Relaxed structures: HfTi2C2N

Films of HfTi2C2N with (11-20) faces were cut to different thicknesses. Each has the bulk's composition, and bare surfaces. The in-plane lattice was held at the bulk's, and all atoms relaxed.

HfTi2C2N (P3m1), relaxed in PBEsol:
{"group": "P3m1", "cell": {"a": 3.101, "c": 7.557}, "sites": [["C", "1a", 0, 0, 0.4914], ["C", "1c", "2/3", "1/3", 0.1633], ["Hf", "1c", "2/3", "1/3", 0.6642], ["N", "1b", "1/3", "2/3", 0.8429], ["Ti", "1a", 0, 0, 0.0106], ["Ti", "1b", "1/3", "2/3", 0.3275]]}

The (11-20) surface of HfTi2C2N (P3m1), 4.7 Å film, relaxed in r2SCAN:
18
Lattice="7.6132 0 0 0 5.4097 0 0 0 16.1012" pbc="T T F"
C 3.884 2.653 6.444
C 6.422 4.436 6.527
Hf 2.478 4.58 6.519
N 1.198 0.922 6.586
Ti 5.091 0.925 6.647
Ti 7.587 2.7 6.674
Hf 2.54 1.837 8.051
C 6.347 1.795 8.051
Ti 5.107 3.603 8.051
N 1.258 3.656 8.051
C 3.806 5.374 8.051
Ti 7.56 5.399 8.051
Ti 7.587 2.7 9.428
N 1.198 0.922 9.515
Ti 5.091 0.925 9.454
C 6.422 4.436 9.574
Hf 2.478 4.58 9.582
C 3.884 2.653 9.657

The (11-20) surface of HfTi2C2N (P3m1), 4.7 Å film, relaxed in PBEsol:
18
Lattice="7.5567 0 0 0 5.3714 0 0 0 16.1012" pbc="T T F"
C 3.859 2.652 6.45
C 6.349 4.429 6.53
Hf 2.463 4.536 6.528
N 1.174 0.933 6.584
Ti 5.068 0.891 6.654
Ti 7.544 2.668 6.682
Hf 2.527 1.82 8.051
C 6.302 1.781 8.051
N 1.238 3.629 8.051
Ti 5.067 3.57 8.051
C 3.787 5.333 8.051
Ti 7.51 5.365 8.051
Ti 5.068 0.891 9.447
Ti 7.544 2.668 9.419
N 1.174 0.933 9.517
C 6.349 4.429 9.572
Hf 2.463 4.536 9.573
C 3.859 2.652 9.651

The (11-20) surface of HfTi2C2N (P3m1), 6.2 Å film, relaxed in r2SCAN:
24
Lattice="7.6132 0 0 0 5.4097 0 0 0 17.6518" pbc="T T F"
C 3.857 2.676 6.477
Hf 2.527 4.529 6.509
N 1.171 0.935 6.624
C 6.41 4.474 6.576
Ti 5.108 0.926 6.695
Ti 7.579 2.691 6.75
N 1.256 3.643 7.924
Ti 5.096 3.602 7.92
C 3.825 5.381 7.938
Ti 7.554 5.394 7.882
Hf 2.556 1.816 7.951
C 6.353 1.801 8.023
C 6.353 4.506 9.629
N 1.256 0.938 9.727
Ti 5.096 0.897 9.731
C 3.825 2.676 9.714
Hf 2.556 4.52 9.701
Ti 7.554 2.689 9.77
Ti 7.579 5.396 10.902
N 1.171 3.64 11.027
Ti 5.108 3.631 10.957
Hf 2.527 1.824 11.142
C 6.41 1.769 11.076
C 3.857 5.381 11.174

The (11-20) surface of HfTi2C2N (P3m1), 6.2 Å film, relaxed in PBEsol:
24
Lattice="7.5567 0 0 0 5.3714 0 0 0 17.6518" pbc="T T F"
C 3.838 2.655 6.486
Hf 2.501 4.506 6.526
N 1.156 0.932 6.619
C 6.357 4.446 6.596
Ti 5.076 0.909 6.705
Ti 7.526 2.67 6.761
Ti 5.055 3.571 7.942
Ti 7.51 5.359 7.916
Hf 2.532 1.805 7.967
C 6.303 1.785 8.04
N 1.236 3.618 7.953
C 3.807 5.343 7.959
C 6.303 4.471 9.612
N 1.236 0.932 9.699
Ti 5.055 0.885 9.71
C 3.807 2.658 9.692
Ti 7.51 2.674 9.736
Hf 2.532 4.491 9.685
Ti 5.076 3.595 10.946
Ti 7.526 5.356 10.891
N 1.156 3.618 11.033
Hf 2.501 1.82 11.125
C 6.357 1.76 11.056
C 3.838 5.34 11.165

The (11-20) surface of HfTi2C2N (P3m1), 7.8 Å film, relaxed in r2SCAN:
30
Lattice="7.6132 0 0 0 5.4097 0 0 0 19.2023" pbc="T T F"
C 3.871 2.654 6.435
C 6.45 4.451 6.547
Hf 2.483 4.557 6.503
N 1.173 0.924 6.603
Ti 5.105 0.938 6.663
Ti 7.579 2.699 6.73
C 3.832 5.385 7.945
Hf 2.556 1.821 7.98
C 6.347 1.797 8.038
N 1.241 3.636 7.982
Ti 5.101 3.61 7.998
Ti 7.544 5.385 7.985
N 1.238 0.924 9.601
Ti 5.114 0.906 9.601
C 3.864 2.711 9.601
Ti 7.552 2.699 9.601
Hf 2.543 4.523 9.601
C 6.359 4.491 9.601
Hf 2.556 1.821 11.223
C 6.347 1.797 11.164
N 1.241 3.636 11.22
Ti 5.101 3.61 11.204
Ti 7.544 5.385 11.217
C 3.832 5.385 11.257
Ti 5.105 0.938 12.539
Ti 7.579 2.699 12.472
N 1.173 0.924 12.6
C 6.45 4.451 12.655
Hf 2.483 4.557 12.7
C 3.871 2.654 12.767

The (11-20) surface of HfTi2C2N (P3m1), 7.8 Å film, relaxed in PBEsol:
30
Lattice="7.5567 0 0 0 5.3714 0 0 0 19.2023" pbc="T T F"
C 3.85 2.641 6.453
Hf 2.463 4.524 6.521
N 1.152 0.93 6.61
C 6.381 4.438 6.565
Ti 5.082 0.912 6.68
Ti 7.531 2.667 6.743
Hf 2.538 1.808 7.995
N 1.221 3.609 7.997
Ti 5.065 3.58 8.016
C 3.811 5.346 7.965
Ti 7.493 5.35 8.016
C 6.301 1.784 8.057
N 1.214 0.918 9.601
Ti 5.071 0.893 9.601
C 3.847 2.689 9.601
Ti 7.507 2.682 9.601
Hf 2.52 4.489 9.601
C 6.305 4.46 9.601
C 6.301 1.784 11.145
Hf 2.538 1.808 11.208
N 1.221 3.609 11.206
Ti 5.065 3.58 11.186
C 3.811 5.346 11.238
Ti 7.493 5.35 11.186
Ti 5.082 0.912 12.522
Ti 7.531 2.667 12.459
N 1.152 0.93 12.593
C 6.381 4.438 12.638
C 3.85 2.641 12.749
Hf 2.463 4.524 12.681

The (11-20) surface of HfTi2C2N (P3m1), 9.3 Å film, relaxed in r2SCAN:
36
Lattice="7.6132 0 0 0 5.4097 0 0 0 20.7529" pbc="T T F"
C 3.859 2.659 6.426
Hf 2.521 4.548 6.483
N 1.165 0.929 6.606
C 6.445 4.453 6.557
Ti 5.108 0.942 6.657
Ti 7.578 2.712 6.74
Hf 2.56 1.824 7.948
N 1.255 3.641 7.941
C 3.836 5.387 7.931
Ti 7.557 5.398 7.946
C 6.351 1.806 8.028
Ti 5.106 3.607 7.985
N 1.206 0.906 9.643
Ti 5.095 0.9 9.635
C 3.854 2.705 9.6
Hf 2.556 4.514 9.615
C 6.361 4.492 9.612
Ti 7.524 2.674 9.709
Ti 7.524 5.379 11.044
Hf 2.556 1.809 11.137
C 6.361 1.787 11.141
N 1.206 3.611 11.11
Ti 5.095 3.605 11.118
C 3.854 0.001 11.153
C 6.351 4.511 12.724
N 1.255 0.936 12.812
Ti 5.106 0.902 12.768
C 3.836 2.682 12.822
Ti 7.557 2.693 12.807
Hf 2.56 4.529 12.805
Ti 7.578 0.007 14.013
N 1.165 3.634 14.147
Ti 5.108 3.647 14.095
C 6.445 1.748 14.196
Hf 2.521 1.843 14.27
C 3.859 5.364 14.327

The (11-20) surface of HfTi2C2N (P3m1), 9.3 Å film, relaxed in PBEsol:
36
Lattice="7.5567 0 0 0 5.3714 0 0 0 20.7529" pbc="T T F"
C 3.842 2.638 6.448
Hf 2.481 4.52 6.512
N 1.148 0.931 6.614
C 6.386 4.434 6.576
Ti 5.08 0.918 6.68
Ti 7.531 2.681 6.756
Hf 2.538 1.81 7.978
N 1.228 3.611 7.987
Ti 5.067 3.579 8.007
C 3.814 5.347 7.957
Ti 7.502 5.36 7.999
C 6.303 1.79 8.053
N 1.192 0.902 9.628
Ti 5.064 0.893 9.64
C 3.841 2.686 9.601
Hf 2.532 4.482 9.616
C 6.31 4.463 9.613
Ti 7.486 2.669 9.688
Hf 2.532 1.797 11.137
C 6.31 1.777 11.14
N 1.192 3.588 11.125
Ti 5.064 3.579 11.113
Ti 7.486 5.355 11.065
C 3.841 0.001 11.152
Ti 5.067 0.893 12.745
C 6.303 4.476 12.7
N 1.228 0.925 12.766
C 3.814 2.662 12.796
Ti 7.502 2.674 12.754
Hf 2.538 4.495 12.775
Ti 7.531 5.366 13.997
N 1.148 3.617 14.139
Ti 5.08 3.603 14.073
C 6.386 1.749 14.177
Hf 2.481 1.834 14.241
C 3.842 5.324 14.305
